Crystal record: Ag10Au2In3Bi (Pmmm)

This crystal was built from Pd5AuIn2 (I4/mmm) by replacing 25% of the In by Bi in an ordered pattern, then replacing Pd by Ag.

The geometry is from r2SCAN (VASP, 500 eV cutoff) under symmetry constraints. Single-point runs followed with the hybrid HSE06 (VASP). Values from PBEsol (VASP) and the machine-learned potential MACE-MPA-0 follow a separate relaxation.

Computing times, on virtual CPUs of a shared Intel Xeon server
Method | k-points | One run
r2SCAN (VASP) | 5×5×4 | not given
r2SCAN (GPAW) | 5×5×4 | 27 min on 8 CPUs
PBEsol (VASP) | 5×5×4 | not given
TM (VASP) | 5×5×4 | not given
HSE06 (VASP) | 6×6×4 | not given
MACE-MPA-0 | n/a | under 1 s on 1 CPU
One run is the wall time to compute the 16-atom cell from scratch, at fixed geometry with those k-points, plus any analysis of its bands, orbitals and charges, which differs between methods. HSE06 (VASP) takes its exact exchange from every second k-point along each axis.

HSE06 tends to make a metal's bands too wide and its moments too large, so a GGA is often nearer to measurement. The density of states is a broadened average over interpolated bands, and can be 20% or more from the value at the Fermi level itself.

Formation energy (eV/atom): r2SCAN gives −0.023, PBEsol gives −0.040, MACE-MPA-0 gives −0.038
Volume per atom (Å³): r2SCAN gives 18.94, PBEsol gives 18.24, MACE-MPA-0 gives 19.61
Bulk modulus (GPa): MACE-MPA-0 gives 72
Density of states within 0.4 eV of E_F (states/eV per atom): r2SCAN gives 0.31, HSE06 gives 0.24, PBEsol gives 0.31

It has no band gap in r2SCAN. It has none in HSE06 either.

At 0 K, MACE-MPA-0 finds no imaginary vibration in a supercell of 64 atoms.

data_Ag10Au2In3Bi
_symmetry_space_group_name_H-M 'Pmmm'
_symmetry_Int_Tables_number 47
_cell_length_a 5.923
_cell_length_b 5.963
_cell_length_c 8.578
_cell_angle_alpha 90
_cell_angle_beta 90
_cell_angle_gamma 90
loop_
_atom_site_label
_atom_site_fract_x
_atom_site_fract_y
_atom_site_fract_z
Ag1 0 0 0
Ag2 0.5 0.5 0.5
Ag3 0.2459 0.2549 0.2552
Bi1 0.5 0 0
In1 0 0.5 0.5
In2 0 0.5 0
In3 0.5 0 0.5
Au1 0 0 0.5
Au2 0.5 0.5 0